Relaxed structures from a DFT study of interstitial Si in TiO2 (P42/mnm)

They can include metastable forms and reference structures, such as a clean host or a free molecule. Learned potentials proposed many of the starting structures, and made any amorphous part.

A periodic cell (O52SiTi26, charge +4), relaxed in HSE06:
79
Lattice="9.1927 0 -2.9531 0 4.5963 -8.8593 4.5963 9.1927 0" pbc="T T T"
O 10.256 13.027 -10.41
O 8.112 5.492 -10.313
Ti 6.885 7.16 -10.26
O 10.099 8.28 -10.32
O 8.317 10.079 -10.274
Ti 11.497 11.321 -10.287
Ti 9.182 4.617 -8.918
Ti 4.83 4.707 -8.876
O 10.575 6.016 -8.869
O 12.414 12.347 -8.867
O 1.538 5.895 -8.836
O 5.987 6.101 -8.819
O 3.183 7.808 -8.833
O 7.812 7.834 -8.803
Ti 9.27 9.123 -8.808
Ti 4.6 9.194 -8.778
O 6.015 10.558 -8.817
O 10.59 10.591 -8.814
O 7.593 12.582 -8.84
Si 6.171 13.472 -8.84
O 0.976 3.731 -7.425
O 5.485 3.721 -7.405
O 3.727 5.516 -7.364
O 8.3 5.491 -7.417
Ti 11.481 6.88 -7.351
Ti 11.56 11.489 -7.401
Ti 6.918 6.926 -7.279
Ti 2.356 6.952 -7.31
O 5.496 8.314 -7.327
O 10.118 8.307 -7.325
O 3.682 10.035 -7.326
O 8.34 10.083 -7.349
O 12.891 10.07 -7.305
Ti 6.958 11.286 -7.26
Ti 4.486 4.547 -5.972
O 3.188 3.158 -5.882
O 7.787 3.23 -5.92
Ti 9.141 4.646 -5.945
O 6.013 6.021 -5.888
O 10.552 6.001 -5.898
O 3.201 7.779 -5.855
O 5.979 10.582 -5.864
O 10.564 10.681 -5.895
O 7.823 7.773 -5.846
Ti 4.628 9.124 -5.798
Ti 9.343 9.266 -5.807
Ti 6.832 2.535 -4.469
O 0.872 3.715 -4.453
Ti 6.904 6.869 -4.468
Ti 2.183 2.323 -4.359
O 10.083 3.694 -4.411
O 5.457 3.756 -4.414
O 3.659 5.483 -4.424
O 8.29 5.469 -4.421
Ti 11.469 6.75 -4.43
O 8.275 10.051 -4.423
O 12.701 10.083 -4.399
O 5.477 8.304 -4.341
O 10.267 8.434 -4.296
Ti 4.512 4.649 -2.97
Ti 9.221 4.568 -2.969
O 1.377 1.423 -2.898
O 5.987 1.482 -2.931
O 3.181 3.186 -2.949
O 7.768 3.255 -2.931
O 5.965 5.981 -2.934
O 10.541 5.975 -2.927
O 12.403 7.597 -2.929
O 3.211 7.743 -2.908
O 7.795 7.722 -2.912
Ti 4.54 9.169 -2.855
Ti 8.931 9.171 -2.914
Ti 11.912 9.346 -2.928
Ti 2.318 2.406 -1.474
O 5.462 3.746 -1.454
O 3.66 5.455 -1.453
Ti 6.898 6.649 -1.513
O 3.705 0.899 -1.445
O 5.564 8.319 -1.387

A periodic cell (O52SiTi26, charge +3, net moment 1 μB), relaxed in HSE06:
79
Lattice="9.1927 0 -2.9531 0 4.5963 -8.8593 4.5963 9.1927 0" pbc="T T T"
O 10.274 13.037 -10.415
O 8.114 5.494 -10.315
O 10.103 8.277 -10.325
O 8.321 10.071 -10.278
Ti 11.504 11.326 -10.284
Ti 6.897 7.156 -10.238
Ti 9.182 4.608 -8.902
Ti 4.838 4.723 -8.886
O 10.575 6.014 -8.865
O 12.414 12.349 -8.866
O 1.531 5.893 -8.835
O 5.991 6.099 -8.828
O 3.181 7.801 -8.831
O 7.821 7.836 -8.81
Ti 9.261 9.118 -8.823
Ti 4.631 9.208 -8.778
O 6.014 10.553 -8.81
O 10.588 10.592 -8.826
O 7.587 12.584 -8.828
Si 6.165 13.47 -8.835
O 0.968 3.731 -7.42
O 5.474 3.707 -7.419
O 3.716 5.509 -7.374
O 8.306 5.482 -7.414
Ti 11.48 6.877 -7.36
O 8.354 10.095 -7.363
Ti 11.517 11.487 -7.389
Ti 2.364 6.963 -7.326
O 5.491 8.314 -7.319
O 10.143 8.319 -7.341
O 3.681 10.037 -7.328
O 12.882 10.071 -7.305
Ti 6.979 11.296 -7.259
Ti 6.911 6.929 -7.211
Ti 4.527 4.602 -5.974
O 3.185 3.15 -5.874
O 7.782 3.229 -5.922
Ti 9.131 4.645 -5.941
O 5.975 5.96 -5.947
O 10.555 5.999 -5.903
O 3.207 7.776 -5.861
O 7.889 7.817 -5.912
O 5.98 10.583 -5.869
O 10.565 10.685 -5.899
Ti 4.623 9.141 -5.797
Ti 9.312 9.206 -5.816
Ti 6.819 2.521 -4.475
O 0.874 3.71 -4.453
Ti 2.209 2.334 -4.377
O 10.086 3.687 -4.412
O 5.453 3.751 -4.408
O 3.659 5.482 -4.426
O 8.305 5.461 -4.427
Ti 11.476 6.742 -4.434
Ti 6.895 6.886 -4.431
O 8.272 10.051 -4.427
O 12.7 10.081 -4.398
O 5.467 8.317 -4.344
O 10.262 8.43 -4.304
Ti 9.21 4.571 -2.977
Ti 4.525 4.651 -2.965
O 1.375 1.414 -2.896
O 5.987 1.478 -2.938
O 3.177 3.179 -2.948
O 7.767 3.254 -2.932
O 5.922 5.963 -2.882
O 10.54 5.978 -2.926
O 12.404 7.6 -2.936
O 3.213 7.738 -2.904
Ti 4.541 9.185 -2.862
Ti 8.94 9.185 -2.917
Ti 11.912 9.349 -2.921
O 7.823 7.749 -2.842
Ti 2.311 2.402 -1.482
Ti 6.91 6.67 -1.536
O 3.711 0.907 -1.441
O 5.454 3.73 -1.448
O 3.646 5.44 -1.444
O 5.559 8.319 -1.383

A periodic cell (O52SiTi26, charge +4), relaxed in DD-RSH-CAM:
79
Lattice="9.1927 0 -2.9531 0 4.5963 -8.8593 4.5963 9.1927 0" pbc="T T T"
O 10.246 13.031 -10.405
O 8.104 5.488 -10.311
Ti 6.886 7.16 -10.26
O 10.096 8.283 -10.317
O 8.316 10.074 -10.275
Ti 11.498 11.32 -10.284
Ti 9.183 4.622 -8.911
Ti 4.825 4.733 -8.875
O 10.578 6.018 -8.869
O 12.409 12.344 -8.867
O 1.564 5.888 -8.836
O 5.994 6.109 -8.818
O 3.183 7.807 -8.834
O 7.811 7.837 -8.806
Ti 9.266 9.128 -8.805
Ti 4.598 9.185 -8.781
O 6.023 10.555 -8.816
O 10.594 10.586 -8.815
O 7.577 12.574 -8.84
Si 6.168 13.471 -8.839
O 0.981 3.739 -7.425
O 5.481 3.73 -7.412
O 3.734 5.52 -7.364
O 8.307 5.491 -7.414
Ti 11.48 6.884 -7.35
Ti 11.549 11.497 -7.402
Ti 6.924 6.934 -7.28
Ti 2.356 6.953 -7.311
O 5.493 8.319 -7.325
O 10.113 8.31 -7.323
O 3.685 10.036 -7.329
O 8.341 10.083 -7.344
O 12.893 10.072 -7.303
Ti 6.956 11.287 -7.26
Ti 4.489 4.549 -5.97
O 3.188 3.157 -5.884
O 7.781 3.232 -5.921
Ti 9.148 4.64 -5.942
O 6.019 6.026 -5.89
O 10.559 5.997 -5.899
O 3.198 7.779 -5.856
O 5.984 10.583 -5.863
O 10.564 10.683 -5.896
O 7.815 7.77 -5.843
Ti 4.622 9.13 -5.799
Ti 9.337 9.272 -5.805
Ti 6.831 2.532 -4.473
O 0.869 3.713 -4.456
Ti 6.898 6.865 -4.464
Ti 2.191 2.325 -4.364
O 10.083 3.692 -4.409
O 5.454 3.755 -4.418
O 3.663 5.481 -4.424
O 8.294 5.465 -4.424
Ti 11.471 6.745 -4.43
O 8.281 10.049 -4.413
O 12.691 10.076 -4.403
O 5.468 8.304 -4.344
O 10.254 8.43 -4.296
Ti 4.518 4.646 -2.972
Ti 9.222 4.569 -2.968
O 1.382 1.427 -2.9
O 6.004 1.483 -2.931
O 3.176 3.191 -2.947
O 7.762 3.258 -2.934
O 5.97 5.978 -2.931
O 10.55 5.962 -2.925
O 12.373 7.597 -2.928
O 3.205 7.739 -2.904
O 7.788 7.719 -2.911
Ti 8.938 9.148 -2.914
Ti 4.539 9.169 -2.862
Ti 11.914 9.347 -2.927
O 3.713 0.899 -1.454
Ti 2.318 2.398 -1.481
O 5.464 3.749 -1.453
O 3.665 5.453 -1.453
Ti 6.9 6.649 -1.51
O 5.569 8.325 -1.385

A periodic cell (O52SiTi26, charge +3, net moment 1 μB), relaxed in DD-RSH-CAM:
79
Lattice="9.1927 0 -2.9531 0 4.5963 -8.8593 4.5963 9.1927 0" pbc="T T T"
O 10.267 13.044 -10.412
O 8.107 5.491 -10.314
O 10.103 8.277 -10.321
O 8.321 10.063 -10.281
Ti 11.506 11.327 -10.282
Ti 6.897 7.161 -10.25
Ti 9.182 4.61 -8.895
Ti 4.831 4.749 -8.885
O 10.582 6.015 -8.864
O 12.409 12.345 -8.869
O 1.558 5.887 -8.835
O 5.998 6.107 -8.835
O 3.181 7.8 -8.83
O 7.82 7.839 -8.821
Ti 9.262 9.122 -8.822
Ti 4.623 9.197 -8.777
O 6.019 10.549 -8.801
O 10.592 10.588 -8.829
O 7.567 12.577 -8.823
Si 6.161 13.471 -8.832
O 0.974 3.74 -7.42
O 5.472 3.716 -7.429
O 3.725 5.514 -7.376
O 8.316 5.48 -7.414
Ti 11.48 6.883 -7.358
O 8.353 10.096 -7.361
Ti 11.507 11.494 -7.39
Ti 2.362 6.96 -7.322
O 5.487 8.32 -7.317
O 10.139 8.321 -7.342
O 3.683 10.041 -7.329
O 12.881 10.077 -7.302
Ti 6.979 11.303 -7.25
Ti 6.919 6.935 -7.232
Ti 4.544 4.613 -5.973
O 5.982 5.967 -5.98
O 3.188 3.15 -5.873
O 7.775 3.23 -5.923
Ti 9.14 4.636 -5.937
O 10.564 5.993 -5.907
O 3.205 7.777 -5.861
O 7.883 7.815 -5.939
O 5.986 10.581 -5.865
O 10.562 10.687 -5.902
Ti 4.617 9.147 -5.795
Ti 9.293 9.208 -5.818
Ti 6.816 2.513 -4.484
O 0.873 3.706 -4.458
Ti 2.217 2.337 -4.381
O 10.092 3.682 -4.411
O 5.456 3.758 -4.412
O 3.673 5.487 -4.426
O 8.319 5.45 -4.43
Ti 11.475 6.738 -4.436
Ti 6.889 6.883 -4.418
O 8.271 10.04 -4.417
O 12.685 10.076 -4.4
O 5.451 8.325 -4.34
O 10.238 8.417 -4.306
Ti 9.215 4.568 -2.981
Ti 4.531 4.653 -2.965
O 1.379 1.42 -2.895
O 5.999 1.478 -2.941
O 3.176 3.184 -2.948
O 7.762 3.255 -2.937
O 5.926 5.96 -2.855
O 10.549 5.963 -2.923
O 12.373 7.6 -2.937
O 3.205 7.735 -2.899
Ti 4.541 9.187 -2.866
Ti 8.943 9.155 -2.914
Ti 11.912 9.35 -2.917
O 7.813 7.743 -2.816
Ti 2.317 2.394 -1.488
Ti 6.909 6.66 -1.51
O 3.72 0.907 -1.447
O 5.455 3.734 -1.444
O 3.649 5.439 -1.443
O 5.561 8.328 -1.376
